Computed properties of Zr2GaSe3S (C2/m)

This crystal was derived from Zr2InSe4 (P2/m) by replacing In by Ga, then replacing 25% of the Se by S in an ordered pattern.

Method
The geometry is from PBEsol (GPAW, 550 eV cutoff) under symmetry constraints. Values from the machine-learned potential PET-OMat-S follow a separate relaxation.

Computing times, on virtual CPUs of a shared Intel Xeon server
Method | k-points | One run
PBEsol (GPAW) | 5×5×4 | 7.7 min on 8 CPUs
r2SCAN (VASP) | 5×5×4 | not given
PET-OMat-S | n/a | under 1 s on 1 CPU
One run is the wall time to compute the 14-atom cell from scratch, at fixed geometry with those k-points, plus any analysis of its bands, orbitals and charges, which differs between methods.

The formation energy's elemental references include the S8 molecule. The density of states is a broadened average over interpolated bands, and can be 20% or more from the value at the Fermi level itself.

Structure
Monoclinic, C2/m (No. 12), with a = 12.650 Å, b = 7.297 Å, c = 7.389 Å, β = 90.0°
Se 8j (0.4171, 0.250, 0.276), 4i (0.1655, 0, 0.275)
S 4i (0.6677, 0, 0.299)
Zr 4f (1/4, 1/4, 1/2), 2c (0, 0, 1/2), 2d (0, 1/2, 1/2)
Ga 4e (1/4, 1/4, 0)

Properties
Property | PBEsol | PET-OMat-S
Formation energy (eV/atom) | −1.185 | −1.173
Volume per atom (Å³) | 24.36 | 26.13
Bulk modulus (GPa) | n/a | 32
Density of states within 0.4 eV of E_F (states/eV per atom) | 0.34 | n/a

It has no band gap in PBEsol, and the states at the Fermi level are mainly Zr d. The tight-binding model GFN1-xTB has no result, as it relaxes the crystal to another structure.

Stability
At 0 K, PET-OMat-S finds it unstable, with imaginary vibration at the zone centre (down to 34i cm⁻¹). Its PBEsol energy of mixing from Zr2GaSe4 and Zr2GaS4 in the P2/m structure is +4 meV/atom.